Computed properties of NaLiH4O2Cl2 (Cmcm)

NaLiH4O2Cl2 was modelled from LiH2OCl (Cmcm) by replacing 50% of the Li by Na in an ordered pattern.

Structure relaxed by PBE in our DFT code. Also run on that structure: the hybrid HSE06@PBE (GPAW). Relaxed separately: the machine-learned potential SevenNet-0.

Computing times, on virtual CPUs of a shared Intel Xeon (Granite Rapids) server
Method | k-points | One run
PBE (our DFT code) | 4×4×3 | 34 s on 1 CPU
r2SCAN (our DFT code) | 4×4×3 | 25 s on 1 CPU
HSE06@PBE (GPAW) | 2×2×2 | not given
SevenNet-0 | n/a | under 1 s on 1 CPU
One run is the wall time to compute the 20-atom cell from scratch, at fixed geometry with those k-points, plus any analysis of its bands, orbitals and charges, which differs between methods.

The crystal is orthorhombic (Cmcm). Its primitive cell in extended XYZ format, in Å:
20
Lattice="0 -4.0295 3.9827 0 4.0295 3.9827 -8.1878 0 0" pbc="T T T"
H -0.768 -2.373 3.211
H -3.326 -2.373 3.211
H -4.862 2.373 3.211
H -7.42 2.373 3.211
H -0.768 -2.373 4.754
H -4.862 2.373 4.754
H -3.326 -2.373 4.754
H -7.42 2.373 4.754
Li 0 0 3.983
Li -4.094 0 3.983
Na -6.141 -2.609 3.983
Na -2.047 2.609 3.983
O -4.373 1.993 3.983
O -0.28 -1.993 3.983
O -3.814 -1.993 3.983
O -7.908 1.993 3.983
Cl -2.047 0.45 2.106
Cl -6.141 -0.45 2.106
Cl -6.141 -0.45 5.859
Cl -2.047 0.45 5.859

Property | PBE | HSE06@PBE | SevenNet-0
Band gap (eV) | 5.12 | 6.47 | n/a
Formation energy (eV/atom) | −1.355 | n/a | −1.402
Volume per atom (Å³) | 13.14 | n/a | 13.05
Bulk modulus (GPa) | 21 | n/a | 20
Harmonic-mean electron mass (m_e) | 0.468 | n/a | n/a
Shear modulus (GPa) | 11 | n/a | 10

In PBE the gap is nearly direct; the valence edge is mainly Cl p.

At 0 K, PBE finds it unstable, with imaginary vibration at the zone centre (down to 62i cm⁻¹), though local-orbital PBE in the program SIESTA finds no imaginary vibration at the zone centre.